Au3AsO6 (Cmmm)

Au3AsO6 was built from Cu3BiO6 (Cmmm) by replacing Cu by Au, then replacing Bi by As.

The geometry is from r2SCAN (VASP, 520 eV cutoff) under symmetry constraints. Values from PBEsol (VASP) and the machine-learned potential SevenNet-l3i5 follow a separate relaxation.

Computing times, on virtual CPUs of a shared Intel Xeon server
Method | k-points | One run
r2SCAN (VASP) | 6×6×9 | not given
r2SCAN (GPAW) | 6×6×9 | 4.8 min on 8 CPUs
PBEsol (VASP) | 6×6×9 | not given
MS-B86bl (VASP) | 6×6×9 | not given
SevenNet-l3i5 | n/a | under 1 s on 1 CPU
One run is the wall time to compute the 10-atom cell from scratch, at fixed geometry with those k-points, plus any analysis of its bands, orbitals and charges, which differs between methods.

A machine-learned potential finds that this structure, once disturbed, distorts and gains at least 128 meV per atom. The density of states is a broadened average over interpolated bands, and can be 20% or more from the value at the Fermi level itself.

The crystal is orthorhombic (Cmmm). Its primitive cell in extended XYZ format, in Å:
10
Lattice="3.5045 -5.1646 0 3.5045 5.1646 0 0 0 3.575" pbc="T T T"
O 3.505 -3.741 1.788
O 3.505 3.741 1.788
O 4.981 -1.327 0
O 2.028 1.327 0
O 4.981 1.327 0
O 2.028 -1.327 0
Au 3.505 0 0
Au 1.752 2.582 1.788
Au 1.752 -2.582 1.788
As 0 0 0

Method | Formation energy (eV/atom) | Volume per atom (Å³) | Density of states at E_F (states/eV per atom)
r2SCAN | −0.121 | 12.94 | 0.45
PBEsol | −0.197 | 12.77 | 0.47
SevenNet-l3i5 | −0.112 | 13.56 | n/a

It has no band gap in r2SCAN, and the states at the Fermi level are mainly Au d and O p. In GPAW, r2SCAN gives a formation energy of −0.003 eV/atom. The hybrid HSE06 in the program VASP has no result, as it failed a test of convergence.

At 0 K, SevenNet-l3i5 finds it unstable, with imaginary vibration at the zone centre (down to 298i cm⁻¹).